Computed properties of ZrW2MoSi4 (C2/m)

ZrW2MoSi4 was built from ZrW2MoC4 (C2/m; itself made from TaNbC2 by substitution) by replacing C by Si.

Method
We optimised the atoms and lattice with plane-wave r2SCAN in VASP, keeping the symmetry. We then ran RPA@r2SCAN (VASP) on the result. For comparison we relaxed it with PBEsol (Quantum ESPRESSO).

Computing times, on virtual CPUs of a shared Intel Xeon server
Method | k-points | One run
r2SCAN (VASP) | 10×10×6 | not given
r2SCAN (GPAW) | 10×10×6 | 5.8 min on 8 CPUs
PBEsol (Quantum ESPRESSO) | 10×10×6 | not given
rMS-RPBEl (VASP) | 10×10×6 | not given
RPA@r2SCAN (VASP) | n/a | not given
PBEsol+DMFT (w2dynamics) | 10×10×6 | not given
One run is the wall time to compute the 8-atom cell from scratch, at fixed geometry with those k-points, plus any analysis of its bands, orbitals and charges, which differs between methods. The RPA's time for a cell covers about twenty starts of its program, on the primitive cell and several k-meshes, which count as one run. DMFT's k-points and times are for primitive cells, which can have fewer atoms, and one run covers its bands and all the iterations of its loop.

The cell's proportions changed by 58% as it relaxed. A machine-learned potential finds that this structure, once disturbed, distorts and gains at least 157 meV per atom. The RPA's numerical error is about 5 meV per atom in a crystal with a clear gap and 15 in one without, or at times three times that, so it doesn't resolve smaller differences. The density of states is a broadened average over interpolated bands, and can be 20% or more from the value at the Fermi level itself.

Structure
data_ZrW2MoSi4
_symmetry_space_group_name_H-M 'C2/m'
_symmetry_Int_Tables_number 12
_cell_length_a 9.151
_cell_length_b 4.21
_cell_length_c 6.569
_cell_angle_alpha 90
_cell_angle_beta 97.11
_cell_angle_gamma 90
loop_
_atom_site_label
_atom_site_fract_x
_atom_site_fract_y
_atom_site_fract_z
Si1 0.806 0 0.1054
Si2 0.5996 0 0.3745
Zr1 0 0.5 0
Mo1 0 0 0.5
W1 0.2472 0 0.2938

Stability
At 0 K, the machine-learned potential MACE-MPA-0 finds it unstable, with imaginary vibration at the zone centre (down to 128i cm⁻¹).

Properties
Property | r2SCAN | PBEsol | RPA@r2SCAN
Formation energy (eV/atom) | −0.015 | −0.100 | 0.030
Volume per atom (Å³) | 15.69 | 15.38 | n/a
Density of states at E_F (states/eV per atom) | 0.46 | 0.58 | n/a

It has no band gap in r2SCAN, and the states at the Fermi level are mainly W d and Mo d. Dynamical mean-field theory (PBEsol+DMFT in w2dynamics; U = 3.2 eV and J = 0.53 eV on Mo d) describes the paramagnet at 600 K. Such results depend on U and J. The paramagnet is a Fermi liquid. It has a mass enhancement of 1.1 and no large unscreened d moment.